Relaxed structures: Ga7Te10

In Ga7Te10, one Ga atom in 14 (site 1 of 3) was replaced by Si or Sn. All runs used one cell of 34 atoms, in which the atoms and the lattice relaxed.

Si substituting for Ga (site 1 of 3) in Ga7Te10 (R32), 1 in 14, relaxed in PBE (GPAW) (doubtful):
{"group": "R3", "cell": {"a": 14.727, "c": 18.15}, "sites": [["Ga", "3a", 0, 0, 0.4305], ["Ga", "9b", 0.0102, 0.4155, 0.2471], ["Ga", "9b", 0.0736, 0.1904, 0.7731], ["Ga", "9b", 0.0814, 0.3401, 0.0837], ["Ga", "9b", 0.1918, 0.0768, 0.2297], ["Si", "3a", 0, 0, 0.5716], ["Te", "3a", 0, 0, 0.1677], ["Te", "3a", 0, 0, 0.8356], ["Te", "9b", 0.0011, 0.584, 0.4997], ["Te", "9b", 0.0329, 0.4701, 0.8932], ["Te", "9b", 0.0538, 0.871, 0.6285], ["Te", "9b", 0.1353, 0.3635, 0.4383], ["Te", "9b", 0.1576, 0.485, 0.6662], ["Te", "9b", 0.1901, 0.1345, 0.372]]}

Sn substituting for Ga (site 1 of 3) in Ga7Te10 (R32), 1 in 14, relaxed in PBE (GPAW) (doubtful):
{"group": "R3", "cell": {"a": 14.789, "c": 18.556}, "sites": [["Ga", "3a", 0, 0, 0.4187], ["Ga", "9b", 0.0042, 0.4123, 0.2499], ["Ga", "9b", 0.0751, 0.1934, 0.7726], ["Ga", "9b", 0.082, 0.3419, 0.0843], ["Ga", "9b", 0.1927, 0.0744, 0.2284], ["Sn", "3a", 0, 0, 0.5693], ["Te", "3a", 0, 0, 0.1697], ["Te", "3a", 0, 0, 0.8304], ["Te", "9b", 0.0043, 0.1799, 0.0003], ["Te", "9b", 0.0294, 0.4668, 0.8916], ["Te", "9b", 0.0614, 0.8595, 0.6353], ["Te", "9b", 0.086, 0.7514, 0.8325], ["Te", "9b", 0.1348, 0.3644, 0.4426], ["Te", "9b", 0.1923, 0.1331, 0.3665]]}
